Relaxed structures: SnSSe

One point defect at a time was put into strained SnSSe: Se vacancy; S-on-Se antisite; S interstitial. The perfect cell has 24 atoms. Its lattice was held, and the atoms relaxed.

SnSSe (P63mc), under +1.6% of biaxial strain in the (0001) plane (on the ordered crystal's own axes), relaxed in PBE+D3(BJ) (VASP):
{"group": "P6_3mc", "cell": {"a": 3.814, "c": 11.598}, "sites": [["S", "2b", "1/3", "2/3", 0.7536], ["Se", "2a", 0, 0, 0.4921], ["Sn", "2b", "1/3", "2/3", 0.1293]]}

A neutral Se vacancy in SnSSe (P63mc), under +1.6% of biaxial strain in the (0001) plane (on the ordered crystal's own axes), 24-atom cell, relaxed in PBE+D3(BJ) (VASP):
23
Lattice="-3.8136 6.6054 0 -3.8136 -6.6054 0 0 0 11.598" pbc="T T T"
Sn -3.817 4.601 0.892
Sn -3.817 -2.19 1.467
Sn -5.557 1.195 1.714
Sn -2.077 1.195 1.714
S -5.704 -1.029 2.861
S -1.93 -1.029 2.861
S -3.817 2.549 2.903
S -3.817 -4.438 2.972
Se -3.817 0.007 5.737
Se -3.817 6.565 5.727
Se -5.72 3.277 5.754
Se -1.914 3.277 5.754
Sn -3.817 -4.444 7.329
Sn -5.72 -1.124 7.324
Sn -1.914 -1.124 7.324
Sn -3.817 2.165 7.364
S -3.817 -2.222 8.768
S -5.75 1.042 8.781
S -1.884 1.042 8.781
S -3.817 4.374 8.799
Se -5.545 -3.594 11.438
Se -2.089 -3.594 11.438
Se -3.817 0.02 11.504

A neutral S-on-Se antisite in SnSSe (P63mc), under +1.6% of biaxial strain in the (0001) plane (on the ordered crystal's own axes), 24-atom cell, relaxed in PBE+D3(BJ) (VASP):
{"group": "P3m1", "cell": {"a": 7.627, "c": 11.598}, "sites": [["S", "1a", 0, 0, 0.0045], ["S", "1b", "1/3", "2/3", 0.754], ["S", "1c", "2/3", "1/3", 0.2508], ["S", "3d", 0.1668, 0.3335, 0.2516], ["S", "3d", 0.332, 0.166, 0.7546], ["Se", "1a", 0, 0, 0.4924], ["Se", "3d", 0.0004, 0.5002, 0.99], ["Se", "3d", 0.5005, 0.001, 0.4931], ["Sn", "1b", "1/3", "2/3", 0.1276], ["Sn", "1c", "2/3", "1/3", 0.6314], ["Sn", "3d", 0.1666, 0.3332, 0.6299], ["Sn", "3d", 0.3313, 0.1656, 0.1272]]}

A neutral S interstitial in SnSSe (P63mc), under +1.6% of biaxial strain in the (0001) plane (on the ordered crystal's own axes), 24-atom cell, relaxed in PBE+D3(BJ) (VASP):
25
Lattice="-3.8136 6.6054 0 -3.8136 -6.6054 0 0 0 11.598" pbc="T T T"
Sn -5.624 0.909 1.336
Sn -1.679 0.868 1.291
Sn -3.799 4.271 1.391
Sn -3.712 -2.384 1.482
S -3.483 -4.553 2.848
S -5.654 -1.265 2.832
S -1.806 -1.232 2.822
S -4.274 2.356 3.104
S -2.318 1.948 3.409
Se -1.99 -3.218 5.824
Se -3.874 0.064 5.8
Se -0.049 0.08 5.809
Se -5.74 -3.155 5.857
Sn -3.854 -4.338 7.424
Sn -5.765 -1.002 7.434
Sn -1.952 -1.034 7.395
Sn -3.854 2.273 7.366
S -5.733 1.164 8.844
S -1.946 1.151 8.825
S -3.859 4.429 8.832
S -3.845 -2.137 8.869
Se -7.488 -0.181 11.316
Se -3.688 -0.129 11.449
Se -5.689 3.187 11.371
Se -1.845 3.173 11.49
